Relaxed structures: MgHfAs2

Films of MgHfAs2 with (11-20) faces were cut to different thicknesses. Each has the bulk's composition, and bare surfaces. Indices refer to the conventional cell of the ordered crystal (R-3m). On the cubic axes of the simpler crystal in which Mg and Hf aren't told apart, (11-20) is of the type {110}. The in-plane lattice was held at the bulk's, and all atoms relaxed.

MgHfAs2 (R-3m), relaxed in r2SCAN:
{"group": "R-3m", "cell": {"a": 3.847, "c": 19.216}, "sites": [["As", "6c", 0, 0, 0.2481], ["Hf", "3b", 0, 0, 0.5], ["Mg", "3a", 0, 0, 0]]}

MgHfAs2 (R-3m), relaxed in r2SCAN+D3(BJ):
{"group": "R-3m", "cell": {"a": 3.824, "c": 19.09}, "sites": [["As", "6c", 0, 0, 0.2485], ["Hf", "3b", 0, 0, 0.5], ["Mg", "3a", 0, 0, 0]]}

The (11-20) surface of MgHfAs2 (R-3m), 5.7 Å film, relaxed in r2SCAN:
12
Lattice="6.7792 -0.0206 0 -2.1642 6.3024 0 0 0 16.8051" pbc="T T F"
As 1.294 1.544 6.337
As 3.321 4.738 6.337
Mg -1.082 3.151 6.563
Hf 3.39 -0.01 6.733
Mg 0 0 8.403
As 4.539 1.618 8.403
Hf 2.308 3.141 8.403
As 0.076 4.664 8.403
Hf 3.39 -0.01 10.072
Mg -1.082 3.151 10.242
As 1.294 1.544 10.468
As 3.321 4.738 10.468

The (11-20) surface of MgHfAs2 (R-3m), 5.7 Å film, relaxed in PBEsol:
12
Lattice="6.7643 0 0 -2.1405 6.2334 0 0 0 16.8051" pbc="T T F"
As 1.298 1.554 6.334
As 3.326 4.679 6.334
Mg -1.07 3.117 6.528
Hf 3.382 0 6.769
Mg 0 0 8.403
As 4.551 1.637 8.403
Hf 2.312 3.117 8.403
As 0.073 4.596 8.403
Hf 3.382 0 10.036
Mg -1.07 3.117 10.278
As 1.298 1.554 10.472
As 3.326 4.679 10.472

The (11-20) surface of MgHfAs2 (R-3m), 5.7 Å film, relaxed in r2SCAN+D3(BJ):
12
Lattice="6.7352 -0.0217 0 -2.1514 6.2649 0 0 0 16.8051" pbc="T T F"
As 1.276 1.537 6.33
As 3.307 4.707 6.33
Mg -1.076 3.132 6.552
Hf 3.368 -0.011 6.731
Mg 0 0 8.403
As 4.516 1.608 8.403
Hf 2.292 3.122 8.403
As 0.067 4.636 8.403
Hf 3.368 -0.011 10.074
Mg -1.076 3.132 10.253
As 1.276 1.537 10.475
As 3.307 4.707 10.475

The (11-20) surface of MgHfAs2 (R-3m), 7.6 Å film, relaxed in r2SCAN:
16
Lattice="6.7792 -0.0206 0 -2.1642 6.3024 0 0 0 18.7077" pbc="T T F"
As 1.327 1.509 6.236
As 3.288 4.773 6.236
Mg -1.082 3.151 6.755
Hf 3.39 -0.01 6.855
Mg 0 0 8.042
Hf 2.308 3.141 8.073
As 4.512 1.579 8.516
As 0.103 4.703 8.516
As 1.185 1.552 10.192
As 3.43 4.73 10.192
Hf 3.39 -0.01 10.635
Mg -1.082 3.151 10.666
Hf 2.308 3.141 11.853
Mg 0 0 11.952
As 4.37 1.622 12.472
As 0.245 4.66 12.472

The (11-20) surface of MgHfAs2 (R-3m), 7.6 Å film, relaxed in PBEsol:
16
Lattice="6.7643 0 0 -2.1405 6.2334 0 0 0 18.7077" pbc="T T F"
As 1.339 1.503 6.234
As 3.285 4.73 6.234
Mg -1.07 3.117 6.762
Hf 3.382 0 6.898
Mg 0 0 8.04
Hf 2.312 3.117 8.097
As 4.514 1.58 8.562
As 0.11 4.654 8.562
As 1.18 1.537 10.145
As 3.444 4.696 10.145
Hf 3.382 0 10.61
Mg -1.07 3.117 10.667
Hf 2.312 3.117 11.81
Mg 0 0 11.946
As 4.355 1.613 12.474
As 0.269 4.62 12.474

The (11-20) surface of MgHfAs2 (R-3m), 7.6 Å film, relaxed in r2SCAN+D3(BJ):
16
Lattice="6.7352 -0.0217 0 -2.1514 6.2649 0 0 0 18.7077" pbc="T T F"
As 1.31 1.501 6.235
As 3.274 4.742 6.235
Mg -1.076 3.132 6.745
Hf 3.368 -0.011 6.855
Mg 0 0 8.055
Hf 2.292 3.122 8.081
As 4.49 1.568 8.521
As 0.094 4.675 8.521
As 1.17 1.542 10.187
As 3.414 4.701 10.187
Hf 3.368 -0.011 10.627
Mg -1.076 3.132 10.653
Hf 2.292 3.122 11.853
Mg 0 0 11.963
As 4.35 1.61 12.473
As 0.234 4.634 12.473

The (11-20) surface of MgHfAs2 (R-3m), 9.5 Å film, relaxed in r2SCAN:
20
Lattice="6.7792 -0.0206 0 -2.1642 6.3024 0 0 0 20.6103" pbc="T T F"
As 1.315 1.528 6.276
As 3.3 4.754 6.276
Mg -1.082 3.151 6.621
Hf 3.39 -0.01 6.747
Mg 0 0 8.188
Hf 2.308 3.141 8.266
As 4.526 1.573 8.42
As 0.089 4.709 8.42
Hf 3.39 -0.01 10.305
As 1.193 1.594 10.305
Mg -1.082 3.151 10.305
As 3.422 4.688 10.305
As 4.526 1.573 12.19
As 0.089 4.709 12.19
Hf 2.308 3.141 12.344
Mg 0 0 12.423
Hf 3.39 -0.01 13.863
Mg -1.082 3.151 13.989
As 1.315 1.528 14.335
As 3.3 4.754 14.335

The (11-20) surface of MgHfAs2 (R-3m), 9.5 Å film, relaxed in PBEsol:
20
Lattice="6.7643 0 0 -2.1405 6.2334 0 0 0 20.6103" pbc="T T F"
As 1.327 1.55 6.287
As 3.297 4.683 6.287
Mg -1.07 3.117 6.621
Hf 3.382 0 6.796
Mg 0 0 8.186
Hf 2.312 3.117 8.339
As 4.531 1.576 8.452
As 0.093 4.657 8.452
Hf 3.382 0 10.305
As 1.179 1.562 10.305
Mg -1.07 3.117 10.305
As 3.445 4.671 10.305
As 4.531 1.576 12.158
As 0.093 4.657 12.158
Hf 2.312 3.117 12.271
Mg 0 0 12.424
Hf 3.382 0 13.814
Mg -1.07 3.117 13.989
As 1.327 1.55 14.323
As 3.297 4.683 14.323

The (11-20) surface of MgHfAs2 (R-3m), 9.5 Å film, relaxed in r2SCAN+D3(BJ):
20
Lattice="6.7352 -0.0217 0 -2.1514 6.2649 0 0 0 20.6103" pbc="T T F"
As 1.297 1.522 6.278
As 3.287 4.721 6.278
Mg -1.076 3.132 6.618
Hf 3.368 -0.011 6.753
Mg 0 0 8.204
Hf 2.292 3.122 8.279
As 4.503 1.564 8.427
As 0.081 4.679 8.427
Hf 3.368 -0.011 10.305
As 1.177 1.581 10.305
Mg -1.076 3.132 10.305
As 3.407 4.662 10.305
As 4.503 1.564 12.183
As 0.081 4.679 12.183
Hf 2.292 3.122 12.331
Mg 0 0 12.406
Hf 3.368 -0.011 13.857
Mg -1.076 3.132 13.993
As 1.297 1.522 14.332
As 3.287 4.721 14.332

The (11-20) surface of MgHfAs2 (R-3m), 11.4 Å film, relaxed in r2SCAN:
24
Lattice="6.7792 -0.0206 0 -2.1642 6.3024 0 0 0 22.5128" pbc="T T F"
As 1.324 1.508 6.235
As 3.291 4.773 6.235
Mg -1.082 3.151 6.673
Hf 3.39 -0.01 6.806
Mg 0 0 8.076
Hf 2.308 3.141 8.114
As 4.522 1.579 8.457
As 0.093 4.703 8.457
As 1.197 1.579 10.209
As 3.418 4.703 10.209
Mg -1.082 3.151 10.446
Hf 3.39 -0.01 10.503
Hf 2.308 3.141 12.01
Mg 0 0 12.067
As 4.5 1.552 12.304
As 0.115 4.73 12.304
As 1.175 1.552 14.056
As 3.44 4.73 14.056
Hf 3.39 -0.01 14.399
Mg -1.082 3.151 14.437
Hf 2.308 3.141 15.707
Mg 0 0 15.84
As 4.373 1.622 16.278
As 0.242 4.66 16.278

The (11-20) surface of MgHfAs2 (R-3m), 11.4 Å film, relaxed in PBEsol:
24
Lattice="6.7643 0 0 -2.1405 6.2334 0 0 0 22.5128" pbc="T T F"
As 1.334 1.505 6.253
As 3.29 4.728 6.253
Mg -1.07 3.117 6.704
Hf 3.382 0 6.871
Mg 0 0 8.108
Hf 2.312 3.117 8.162
As 4.523 1.579 8.522
As 0.101 4.654 8.522
As 1.194 1.565 10.193
As 3.43 4.668 10.193
Hf 3.382 0 10.518
Mg -1.07 3.117 10.476
Mg 0 0 12.037
Hf 2.312 3.117 11.995
As 4.5 1.551 12.32
As 0.124 4.682 12.32
As 1.171 1.538 13.991
As 3.453 4.696 13.991
Hf 3.382 0 14.351
Mg -1.07 3.117 14.405
Hf 2.312 3.117 15.642
Mg 0 0 15.809
As 4.36 1.612 16.259
As 0.264 4.622 16.259

The (11-20) surface of MgHfAs2 (R-3m), 11.4 Å film, relaxed in r2SCAN+D3(BJ):
24
Lattice="6.7352 -0.0217 0 -2.1514 6.2649 0 0 0 22.5128" pbc="T T F"
As 1.306 1.501 6.243
As 3.278 4.742 6.243
Mg -1.076 3.132 6.675
Hf 3.368 -0.011 6.816
Mg 0 0 8.103
Hf 2.292 3.122 8.133
As 4.499 1.568 8.472
As 0.085 4.675 8.472
As 1.181 1.568 10.211
As 3.403 4.675 10.211
Mg -1.076 3.132 10.449
Hf 3.368 -0.011 10.501
Hf 2.292 3.122 12.012
Mg 0 0 12.064
As 4.479 1.542 12.302
As 0.105 4.701 12.302
As 1.16 1.542 14.041
As 3.424 4.701 14.041
Hf 3.368 -0.011 14.38
Mg -1.076 3.132 14.409
Hf 2.292 3.122 15.697
Mg 0 0 15.838
As 4.354 1.61 16.269
As 0.23 4.633 16.269
